Computed properties of AsSnPS6 (R3)

This crystal was built from BiSnPS6 (R3; itself made from SnP2S6 by substitution) by replacing Bi by As.

Method
We optimised the atoms and lattice with plane-wave r2SCAN in VASP, keeping the symmetry. We then ran LAK (VASP) on the result. For comparison we relaxed it with PBEsol (VASP).

Computing times, on virtual CPUs of a shared Intel Xeon server
Method | k-points | One run
r2SCAN (VASP) | 6×6×6 | not given
r2SCAN (GPAW) | 6×6×6 | 5.8 min on 8 CPUs
PBEsol (VASP) | 6×6×6 | not given
LAK (VASP) | 6×6×6 | not given
One run is the wall time to compute the 9-atom cell from scratch, at fixed geometry with those k-points, plus any analysis of its bands, orbitals and charges, which differs between methods.

The formation energy's elemental references include orthorhombic P and the S8 molecule.

Structure
The crystal is trigonal (R3). Its primitive cell in POSCAR format:
AsSnPS6
1.0
-6.22 0 0
-3.11 5.3867 0
3.11 -1.7956 -5.5599
P S Sn As
1 6 1 1
Direct
0.3604 0.3604 0.0811
0.2448 0.574 0.8191
0.0004 0.2448 0.8191
0.574 0.0004 0.8191
0.6977 0.4889 0.3076
0.121 0.6977 0.3076
0.4889 0.121 0.3076
0.6747 0.6747 0.0242
0.1722 0.1722 0.5165

Properties
Property | Method and value
Band gap (eV) | r2SCAN gives 0.44, PBEsol gives 0.00, LAK gives 0.67
Formation energy (eV/atom) | r2SCAN gives −0.073, PBEsol gives −0.114
Volume per atom (Å³) | r2SCAN gives 20.70, PBEsol gives 19.80
Harmonic-mean electron mass (m_e) | r2SCAN gives 0.288, LAK gives 0.339
Harmonic-mean hole mass (m_e) | r2SCAN gives 0.47, LAK gives 0.52

In r2SCAN the gap is indirect; the valence edge is mainly S p; the conduction edge is mainly S p and Sn s. Local-orbital PBEsol in the program SIESTA disagrees on the formation energy, giving −0.263 eV/atom. The machine-learned potential MACE-MPA-0 has no result, as it relaxes the crystal to another structure.